Relaxed structures: LaCuO3

In LaCuO3, every Cu atom was replaced by Ag or Au. Each began in the structure of LaCuO3, and the atoms and the lattice relaxed within its symmetry.

LaCuO3 (Ama2), relaxed in LDA (VASP):
{"group": "Ama2", "cell": {"a": 5.364, "b": 12.537, "c": 3.947}, "sites": [["Cu", "4b", 0.25, 0.4245, 0.1484], ["La", "4b", 0.25, 0.1648, 0.0018], ["O", "4a", 0, 0, 0.8657], ["O", "8c", 0.0166, 0.3345, 0.9902]]}

LaCuO3 (Ama2), relaxed in revPBE0 (our DFT code):
{"group": "Ama2", "cell": {"a": 5.433, "b": 12.775, "c": 4.053}, "sites": [["Cu", "4b", 0.25, 0.4232, 0.1461], ["La", "4b", 0.25, 0.1641, 0.0012], ["O", "4a", 0, 0, 0.8557], ["O", "8c", 0.0185, 0.3337, 0.9967]]}

LaAgO3 (Ama2), relaxed in revPBE0 (our DFT code):
{"group": "Ama2", "cell": {"a": 5.691, "b": 13.195, "c": 4.048}, "sites": [["Ag", "4b", 0.25, 0.4215, 0.1513], ["La", "4b", 0.25, 0.1686, 0.9892], ["O", "4a", 0, 0, 0.8891], ["O", "8c", 0.0079, 0.3285, 0.9834]]}

LaAuO3 (Ama2), relaxed in LDA (VASP):
{"group": "Ama2", "cell": {"a": 5.638, "b": 12.924, "c": 3.959}, "sites": [["Au", "4b", 0.25, 0.4206, 0.1603], ["La", "4b", 0.25, 0.1688, 0.9872], ["O", "4a", 0, 0, 0.9057], ["O", "8c", 0.0049, 0.3295, 0.9716]]}

LaAuO3 (Ama2), relaxed in revPBE0 (our DFT code):
{"group": "Ama2", "cell": {"a": 5.695, "b": 13.245, "c": 4.068}, "sites": [["Au", "4b", 0.25, 0.42, 0.1548], ["La", "4b", 0.25, 0.1688, 0.9915], ["O", "4a", 0, 0, 0.8867], ["O", "8c", 0.0068, 0.3284, 0.9817]]}

LaAgO3 (Ama2), held on the lattice of LaCuO3, relaxed in HSE06 (our DFT code):
{"group": "Ama2", "cell": {"a": 5.409, "b": 12.712, "c": 4.027}, "sites": [["Ag", "4b", 0.25, 0.4228, 0.155], ["La", "4b", 0.25, 0.1682, 0.9865], ["O", "4a", 0, 0, 0.9113], ["O", "8c", 0.003, 0.3303, 0.9718]]}

LaAgO3 (Ama2), held on the lattice of LaCuO3, relaxed in PBEsol (our DFT code):
{"group": "Ama2", "cell": {"a": 5.399, "b": 12.651, "c": 3.99}, "sites": [["Ag", "4b", 0.25, 0.4234, 0.1589], ["La", "4b", 0.25, 0.169, 0.9815], ["O", "4a", 0, 0, 0.9241], ["O", "8c", 0.0018, 0.3309, 0.966]]}

LaAgO3 (Ama2), held on the lattice of LaCuO3, relaxed in r2SCAN (our DFT code):
{"group": "Ama2", "cell": {"a": 5.424, "b": 12.742, "c": 4.025}, "sites": [["Ag", "4b", 0.25, 0.4236, 0.1568], ["La", "4b", 0.25, 0.1686, 0.9836], ["O", "4a", 0, 0, 0.9205], ["O", "8c", 0.0023, 0.331, 0.9678]]}

LaAgO3 (Ama2), held on the lattice of LaCuO3, relaxed in revPBE0 (our DFT code):
{"group": "Ama2", "cell": {"a": 5.433, "b": 12.775, "c": 4.053}, "sites": [["Ag", "4b", 0.25, 0.4226, 0.1541], ["La", "4b", 0.25, 0.1682, 0.9872], ["O", "4a", 0, 0, 0.9089], ["O", "8c", 0.003, 0.33, 0.9731]]}
